Computed properties of Li4Al3GaO8 (C2)

Li4Al3GaO8 was modelled from LiAlO2 (P41212) by replacing 25% of the Al by Ga in an ordered pattern.

Structure relaxed by PBE in the program VASP. Also run on that structure: the hybrid HSE06@PBE (GPAW). Relaxed separately: the machine-learned potential MACE-MPA-0.

Computing times, on virtual CPUs of a shared server
Method | k-points | One run
PBE (VASP) | 5×5×4 | not given
HSE06@PBE (GPAW) | 3×3×3 | 2.5 min on 4 CPUs
MACE-MPA-0 | n/a | 1.7 s on 1 CPU
One run is the wall time to compute the 16-atom cell from scratch, at fixed geometry with those k-points, plus any analysis of its bands, orbitals and charges, which differs between methods.

In a related crystal, the harmonic-mean hole mass still moved on a denser k-mesh.

{"space_group": "C2 (No. 5)", "abc_angstrom": [7.422, 7.452, 6.333], "angles": [90, 90.17, 90], "sites": [["Li", "4c", 0.1852, 0.4995, 0.7535], ["Li", "2b", 0, 0.8124, 0.5], ["Li", "2a", 0, 0.1843, 0], ["O", "4c", 0.025, 0.6873, 0.2265], ["O", "4c", 0.192, 0.0139, 0.5188], ["O", "4c", 0.3163, 0.479, 0.0234], ["O", "4c", 0.0203, 0.319, 0.2607], ["Ga", "2b", 0, 0.1773, 0.5], ["Al", "4c", 0.1759, 0.5016, 0.2475], ["Al", "2a", 0, 0.8252, 0]]}

Property | Method and value
Band gap (eV) | PBE gives 4.15, HSE06@PBE gives 5.83
Formation energy (eV/atom) | PBE gives −2.571, MACE-MPA-0 gives −2.691
Volume per atom (Å³) | PBE gives 10.95, MACE-MPA-0 gives 11.13
Bulk modulus (GPa) | MACE-MPA-0 gives 90
Harmonic-mean electron mass (m_e) | PBE gives 0.475
Harmonic-mean hole mass (m_e) | PBE gives 2.42

In PBE the gap is direct; the valence edge is mainly O p; the conduction edge is mainly O s and Ga s.

At 0 K, MACE-MPA-0 finds no imaginary vibration in a supercell of 64 atoms.